AsP3Te6 (Cm)

AsP3Te6 was modelled from As2Te3 (R-3m) by replacing 75% of the As by P in an ordered pattern.

Method
The geometry is from rVV10 (our DFT code, 420 eV cutoff) under symmetry constraints. Values from r2SCAN+D3(BJ) (our DFT code) and vdW-DF3-opt1 (Quantum ESPRESSO) follow a separate relaxation.

Computing times, on virtual CPUs of a shared Intel Xeon server
Method | k-points | One run
rVV10 (our DFT code) | 7×4×7 | 4.6 min on 1 CPU
vdW-DF3-opt1 (Quantum ESPRESSO) | 7×4×7 | not given
r2SCAN+D3(BJ) (our DFT code) | 7×4×7 | 3.8 min on 1 CPU
One run is the wall time to compute the 10-atom cell from scratch, at fixed geometry with those k-points, plus any analysis of its bands, orbitals and charges, which differs between methods.

The formation energy's elemental references include orthorhombic P. vdW-DF3-opt1 is a nonlocal van der Waals functional of the third generation, whose exchange and kernel were fitted together to molecular dimers. The geometry comes from the rVV10 functional, which tends to make lattice constants too large, by up to about 3%.

Properties
Property | rVV10 | r2SCAN+D3(BJ) | vdW-DF3-opt1
Formation energy (eV/atom) | 0.131 | 0.143 | 0.105
Volume per atom (Å³) | 28.47 | 26.97 | 26.12
Bulk modulus (GPa) | 30 | 27 | n/a
Shear modulus (GPa) | 15 | 17 | n/a

It has no band gap in rVV10.

Stability
At 0 K, rVV10 finds no imaginary vibration at the zone centre. In rVV10 it is unstable against its elements.

Structure
{"space_group": "Cm (No. 8)", "abc_angstrom": [20.041, 4.046, 7.087], "angles": [90, 97.76, 90], "sites": [["P", "2a", 0.0789, 0, 0.7099], ["P", "2a", 0.615, 0, 0.2013], ["As", "2a", 0.4186, 0, 0.7952], ["P", "2a", 0.8862, 0, 0.3008], ["Te", "2a", 0.006, 0, 0.0003], ["Te", "2a", 0.4997, 0, 0.5002], ["Te", "2a", 0.3205, 0, 0.1029], ["Te", "2a", 0.8244, 0, 0.6006], ["Te", "2a", 0.1795, 0, 0.399], ["Te", "2a", 0.6712, 0, 0.89]]}